Crystal record: InSbTe4 (Cmmm)

This crystal was built from BiTaSe4 (Cmmm; itself made from NbO2 by substitution) by replacing Bi by In, then replacing Ta by Sb, then replacing Se by Te.

How was it computed?
PBEsol: plane-wave DFT, gave the structure
MACE-MPA-0: machine-learned potential, relaxed for itself
r2SCAN: meta-GGA DFT, relaxed for itself

Computing times, on virtual CPUs of a shared Intel Xeon (Granite Rapids) server
Method | k-points | One run
PBEsol | 6×6×9 | 2.4 min on 1 CPU
r2SCAN | 6×6×9 | 2.5 min on 2 CPUs
MACE-MPA-0 | n/a | under 1 s on 1 CPU
One run is the wall time to compute the 6-atom cell from scratch, at fixed geometry with those k-points, plus any analysis of its bands, orbitals and charges, which differs between methods.

A machine-learned potential finds that this structure, once disturbed, distorts and gains at least 191 meV per atom. The density of states is a broadened average over interpolated bands, and can be 20% or more from the value at the Fermi level itself.

Where are the atoms?
The crystal is orthorhombic (Cmmm). Its primitive cell in extended XYZ format, in Å:
6
Lattice="4.8311 -4.8904 0 4.8311 4.8904 0 0 0 4.4166" pbc="T T T"
Te 4.831 1.962 0
Te 7.787 0 2.208
Te 4.831 -1.962 0
Te 1.875 0 2.208
Sb 4.831 0 2.208
In 0 0 0

What is known of its stability?
At 0 K, PBEsol finds it unstable, with imaginary vibration at the zone centre (down to 60i cm⁻¹). In PBEsol it is unstable against its elements.

What does the calculation predict?
Property | Method and value
Formation energy (eV/atom) | PBEsol gives 0.154, MACE-MPA-0 gives 0.061, r2SCAN gives 0.071
Volume per atom (Å³) | PBEsol gives 34.78, MACE-MPA-0 gives 36.70, r2SCAN gives 35.81
Density of states at E_F (states/eV per atom) | PBEsol gives 0.91, r2SCAN gives 0.86
Highest phonon at Γ (cm⁻¹) | PBEsol gives 150, MACE-MPA-0 gives 136

It has no band gap in PBEsol, and the states at the Fermi level are mainly Te p.